Relaxed structures: Cu2SnGeO6

In Cu2SnGeO6, every Ge atom was replaced by Si or Ti. Each began in the structure of Cu2SnGeO6, and the atoms and the lattice relaxed within its symmetry.

Cu2SnSiO6 (Pmm2), spin-polarized, not the ground state, relaxed in rVV10 (doubtful: two programs disagree under rVV10):
{"group": "Pmm2", "cell": {"a": 3.015, "b": 8.054, "c": 5.101}, "sites": [["Cu", "2g", 0, 0.2567, 0.0235], ["O", "1a", 0, 0, 0.3016], ["O", "1b", 0, 0.5, 0.584], ["O", "2h", 0.5, 0.197, 0.7936], ["O", "2h", 0.5, 0.3308, 0.2474], ["Si", "1d", 0.5, 0.5, 0.4301], ["Sn", "1c", 0.5, 0, 0.5554]]}

Cu2SnSiO6 (Pmm2), spin-polarized, not the ground state, relaxed in HSE06+D3(BJ):
{"group": "Pmm2", "cell": {"a": 2.959, "b": 7.964, "c": 4.972}, "sites": [["Cu", "2g", 0, 0.2578, 0.0204], ["O", "1a", 0, 0, 0.3023], ["O", "1b", 0, 0.5, 0.5922], ["O", "2h", 0.5, 0.1901, 0.7941], ["O", "2h", 0.5, 0.3331, 0.2454], ["Si", "1d", 0.5, 0.5, 0.433], ["Sn", "1c", 0.5, 0, 0.5528]]}

Cu2TiSnO6 (Pmm2), spin-polarized, not the ground state, unstable to distortion according to a learned potential, relaxed in rVV10 (doubtful: two programs disagree under rVV10):
{"group": "Pmm2", "cell": {"a": 3.186, "b": 7.715, "c": 5.043}, "sites": [["Cu", "2g", 0, 0.2549, 0.0092], ["O", "1a", 0, 0, 0.2849], ["O", "1b", 0, 0.5, 0.6632], ["O", "2h", 0.5, 0.2023, 0.7746], ["O", "2h", 0.5, 0.3168, 0.2417], ["Sn", "1c", 0.5, 0, 0.5226], ["Ti", "1d", 0.5, 0.5, 0.4783]]}

Cu2TiSnO6 (Pmm2), spin-polarized, not the ground state, unstable to distortion according to a learned potential, relaxed in HSE06+D3(BJ):
{"group": "Pmm2", "cell": {"a": 3.122, "b": 7.5, "c": 4.933}, "sites": [["Cu", "2g", 0, 0.2557, 0.0058], ["O", "1a", 0, 0, 0.282], ["O", "1b", 0, 0.5, 0.6734], ["O", "2h", 0.5, 0.1971, 0.7731], ["O", "2h", 0.5, 0.3178, 0.2436], ["Sn", "1c", 0.5, 0, 0.5155], ["Ti", "1d", 0.5, 0.5, 0.484]]}

Cu2SnSiO6 (Pmm2), held on the lattice of Cu2SnGeO6, spin-polarized, relaxed in r2SCAN+D3(BJ) (doubtful: two programs disagree under rVV10):
{"group": "Pmm2", "cell": {"a": 3.039, "b": 7.846, "c": 4.982}, "sites": [["Cu", "2g", 0, 0.2566, 0.0223], ["O", "1a", 0, 0, 0.3034], ["O", "1b", 0, 0.5, 0.5842], ["O", "2h", 0.5, 0.1943, 0.7952], ["O", "2h", 0.5, 0.3289, 0.2471], ["Si", "1d", 0.5, 0.5, 0.4339], ["Sn", "1c", 0.5, 0, 0.5494]]}

Cu2SnSiO6 (Pmm2), held on the lattice of Cu2SnGeO6, spin-polarized, relaxed in rVV10 (doubtful: two programs disagree under rVV10):
{"group": "Pmm2", "cell": {"a": 3.101, "b": 8.016, "c": 5.063}, "sites": [["Cu", "2g", 0, 0.2566, 0.0237], ["O", "1a", 0, 0, 0.3069], ["O", "1b", 0, 0.5, 0.5776], ["O", "2h", 0.5, 0.1975, 0.7955], ["O", "2h", 0.5, 0.3294, 0.2465], ["Si", "1d", 0.5, 0.5, 0.4299], ["Sn", "1c", 0.5, 0, 0.554]]}

Cu2SnSiO6 (Pmm2), held on the lattice of Cu2SnGeO6, spin-polarized, relaxed in HSE06+D3(BJ):
{"group": "Pmm2", "cell": {"a": 3.03, "b": 7.896, "c": 4.956}, "sites": [["Cu", "2g", 0, 0.2574, 0.0207], ["O", "1a", 0, 0, 0.307], ["O", "1b", 0, 0.5, 0.5862], ["O", "2h", 0.5, 0.1909, 0.7959], ["O", "2h", 0.5, 0.3313, 0.2449], ["Si", "1d", 0.5, 0.5, 0.4329], ["Sn", "1c", 0.5, 0, 0.551]]}
